Relaxed structures: CuAlSe2

The amount of Te in CuAlSe2 was varied, by putting it in place of one Al atom in cells of 40 and 16 atoms. In each cell the atoms and the lattice relaxed.

CuAlSe2 (I-42d), relaxed in HISS:
{"group": "I-42d", "cell": {"a": 5.621, "c": 11.008}, "sites": [["Al", "4b", 0, 0, 0.5], ["Cu", "4a", 0, 0, 0], ["Se", "8d", 0.2417, 0.75, 0.625]]}

Te substituting for Al in CuAlSe2 (I-42d), 10% Te, spin-polarized, relaxed in PBEsol:
40
Lattice="2.763 8.355 5.5616 -8.385 2.7918 5.5991 -2.793 -8.3705 5.5996" pbc="T T T"
Cu -0.017 2.824 2.743
Al -2.766 0 2.797
Se -4.226 1.36 4.143
Se -1.396 4.21 4.112
Se -1.422 -1.446 4.187
Cu -2.714 2.691 5.416
Cu -2.821 -2.832 5.568
Al -5.659 -0.007 5.573
Al -0.016 5.568 5.56
Al -0.138 -0.054 5.666
Se -3.968 4.32 6.602
Se -4.211 -1.42 6.929
Se -6.973 1.414 6.922
Se -4.107 -7.022 7.008
Se -1.529 1.366 7.025
Se 1.355 4.216 7.012
Se -1.401 6.937 6.994
Cu -8.357 0.12 8.291
Al -0.06 2.773 8.348
Cu -2.835 5.519 8.326
Al -5.618 -2.766 8.35
Cu -2.844 -0.105 8.39
Te -5.205 3.256 8.795
Se -9.805 -4.203 9.742
Se -1.4 -1.438 9.748
Se -7.025 -1.319 9.683
Se -4.233 6.878 9.735
Se -1.465 4.141 9.759
Se -4.108 1.114 9.982
Se -7.301 4.399 10.054
Al -8.391 -2.75 11.051
Cu -5.582 11.097 11.122
Al -2.784 2.71 11.214
Cu -5.625 5.608 11.249
Cu -5.683 -0.128 11.259
Se -9.791 -1.435 12.53
Se -7.026 1.362 12.58
Se -4.232 4.138 12.553
Cu -5.628 2.769 13.943
Al -8.403 -0.067 13.96

Te substituting for Al in CuAlSe2 (I-42d), 10% Te, spin-polarized, relaxed in r2SCAN:
40
Lattice="2.788 8.4131 5.58 -8.4508 2.807 5.6191 -2.8179 -8.4322 5.6232" pbc="T T T"
Al -2.785 -0.009 2.812
Cu -0.006 2.839 2.766
Se -1.402 4.27 4.124
Se -1.43 -1.43 4.211
Se -4.252 1.339 4.158
Cu -2.745 2.725 5.436
Cu -2.844 -2.853 5.596
Al -5.696 -0.021 5.578
Al -0.014 5.605 5.578
Al -0.143 -0.05 5.695
Se -4.024 4.356 6.628
Se -7.05 1.377 6.901
Se -4.272 -1.426 6.96
Se 1.323 4.236 7.039
Se -1.374 6.991 7.011
Se -4.162 -7.077 7.052
Se -1.52 1.379 7.054
Cu -8.425 0.098 8.317
Cu -2.842 5.571 8.342
Al -5.657 -2.786 8.382
Cu -2.868 -0.1 8.428
Al -0.07 2.79 8.387
Te -5.282 3.241 8.804
Se -7.072 -1.357 9.72
Se -9.88 -4.201 9.777
Se -1.418 -1.485 9.778
Se -1.479 4.142 9.801
Se -4.264 6.945 9.762
Se -4.124 1.156 10.033
Se -7.353 4.391 10.101
Al -8.45 -2.771 11.091
Cu -5.717 -0.119 11.3
Al -2.786 2.728 11.276
Cu -5.67 5.645 11.297
Se -9.838 -1.457 12.58
Se -7.115 1.367 12.63
Se -4.228 4.164 12.605
Al -8.47 -0.077 14.011
Cu -5.668 2.781 13.995
Cu -8.445 2.74 16.766

Te substituting for Al in CuAlSe2 (I-42d), 10% Te, spin-polarized, relaxed in HISS:
40
Lattice="2.7946 8.435 5.5519 -8.4902 2.8044 5.6153 -2.8434 -8.4654 5.6212" pbc="T T T"
Al -2.805 -0.019 2.807
Cu 0.017 2.832 2.76
Se -1.398 4.297 4.107
Se -1.449 -1.413 4.206
Se -4.272 1.302 4.152
Cu -2.759 2.725 5.418
Cu -2.871 -2.876 5.589
Al -5.703 -0.04 5.565
Al -0.022 5.616 5.553
Al -0.161 -0.063 5.691
Se -4.077 4.359 6.617
Se -7.064 1.362 6.883
Se -4.326 -1.441 6.959
Se -1.505 1.379 7.039
Se 1.278 4.241 7.013
Se -1.355 7.019 6.964
Se -4.23 -7.106 7.057
Cu -8.475 0.08 8.323
Cu -2.85 5.619 8.301
Al -5.682 -2.814 8.375
Cu -2.886 -0.102 8.407
Al -0.086 2.796 8.364
Te -5.363 3.177 8.738
Se -7.111 -1.41 9.696
Se -4.293 6.982 9.74
Se -9.931 -4.188 9.771
Se -1.441 -1.526 9.768
Se -1.516 4.115 9.766
Se -4.181 1.212 10.01
Se -7.357 4.312 10.089
Al -8.486 -2.793 11.077
Cu -5.79 -0.126 11.283
Al -2.804 2.735 11.257
Cu -5.698 5.667 11.288
Se -9.861 -1.487 12.565
Se -7.205 1.352 12.622
Se -4.228 4.161 12.574
Al -8.534 -0.096 13.998
Cu -5.709 2.776 13.966
Cu -8.503 2.762 16.73

Te substituting for Al in CuAlSe2 (I-42d), 10% Te, spin-polarized, relaxed in HSE06:
40
Lattice="2.8054 8.4668 5.5742 -8.5135 2.8194 5.6264 -2.8451 -8.493 5.6327" pbc="T T T"
Al -2.809 -0.013 2.814
Cu 0.002 2.855 2.767
Se -1.41 4.311 4.127
Se -1.447 -1.422 4.214
Se -4.284 1.319 4.163
Cu -2.767 2.735 5.438
Cu -2.874 -2.88 5.6
Al -5.728 -0.034 5.58
Al -0.018 5.638 5.574
Al -0.152 -0.057 5.702
Se -4.084 4.377 6.644
Se -7.079 1.38 6.907
Se -4.328 -1.442 6.972
Se 1.301 4.257 7.034
Se -1.363 7.044 6.994
Se -4.225 -7.127 7.069
Se -1.51 1.386 7.059
Cu -8.494 0.088 8.331
Cu -2.855 5.634 8.333
Al -5.697 -2.818 8.393
Cu -2.886 -0.106 8.429
Al -0.077 2.808 8.39
Te -5.357 3.207 8.779
Se -7.129 -1.401 9.722
Se -9.955 -4.208 9.793
Se -1.435 -1.522 9.793
Se -1.509 4.142 9.796
Se -4.301 7.005 9.766
Se -4.175 1.197 10.039
Se -7.384 4.361 10.107
Al -8.51 -2.796 11.105
Cu -5.793 -0.128 11.313
Al -2.809 2.745 11.285
Cu -5.708 5.683 11.31
Se -9.894 -1.479 12.593
Se -7.205 1.367 12.649
Se -4.241 4.182 12.609
Al -8.546 -0.087 14.028
Cu -5.717 2.793 14.005
Cu -8.517 2.767 16.778

Te substituting for Al in CuAlSe2 (I-42d), 25% Te, relaxed in PBEsol:
16
Lattice="-2.7908 2.7569 5.6022 2.7859 -2.9173 5.6782 5.5503 5.6487 -0.0818" pbc="T T T"
Cu 5.571 3.012 2.87
Cu 0.033 2.653 3
Se 1.4 1.194 4.244
Se 4.011 4.136 4.221
Al 5.483 5.554 5.525
Al 5.465 0.04 5.606
Cu 8.134 2.726 5.684
Cu 2.481 2.575 5.822
Se 1.699 4.691 6.672
Se 4.021 6.974 6.873
Se 4.064 1.27 7.144
Se 6.843 4.182 7.078
Te 0.669 2.481 7.896
Al 5.504 2.709 8.462
Se 4.025 4.19 9.746
Se 1.45 1.036 10.139

Te substituting for Al in CuAlSe2 (I-42d), 25% Te, relaxed in r2SCAN:
16
Lattice="-2.8339 2.7319 5.6527 2.7649 -2.9781 5.7405 5.6527 5.7626 -0.1555" pbc="T T T"
Cu 5.641 3.063 2.759
Cu -0.032 2.676 3.03
Se 4.112 4.288 4.106
Se 1.316 1.222 4.32
Al 5.532 5.631 5.481
Al 5.58 0.029 5.611
Cu 8.257 2.789 5.662
Cu 2.355 2.294 6.11
Se 1.774 4.649 6.611
Se 4.119 7.06 6.874
Se 6.868 4.245 7.036
Se 4.189 1.211 7.207
Te 0.603 2.561 8.008
Al 5.557 2.777 8.462
Se 4.046 4.199 9.773
Se 1.402 1.058 10.227

Te substituting for Al in CuAlSe2 (I-42d), 25% Te, relaxed in HSE06:
16
Lattice="-2.7897 2.7919 5.6114 2.8642 -2.9162 5.7083 5.6949 5.7502 -0.0235" pbc="T T T"
Cu 5.688 2.956 2.928
Cu 0.137 2.714 3.048
Se 4.226 4.337 4.231
Se 1.503 1.238 4.354
Al 5.674 5.692 5.625
Al 5.643 0.084 5.716
Cu 2.834 2.776 5.679
Cu 8.336 2.909 5.731
Se 1.648 4.597 6.84
Se 4.088 7.024 6.884
Se 4.266 1.393 7.196
Se 7.009 4.335 7.184
Te 0.521 2.42 7.93
Al 5.69 2.824 8.527
Se 4.227 4.236 9.873
Se 1.597 1.194 10.194
